Relaxed structures: CsAg2I3

In CsAg2I3, every Cs atom was replaced by K, Rb or Tl. Each began in the structure of CsAg2I3, and the atoms and the lattice relaxed within its symmetry.

TlAg2I3 (Cmcm), held on the lattice of CsAg2I3, relaxed in PBEsol:
{"group": "Cmcm", "cell": {"a": 11.321, "b": 13.956, "c": 5.851}, "sites": [["Ag", "8e", 0.1822, 0, 0], ["I", "4c", 0, 0.1109, 0.25], ["I", "8g", 0.2137, 0.3547, 0.25], ["Tl", "4c", 0, 0.2496, 0.75]]}
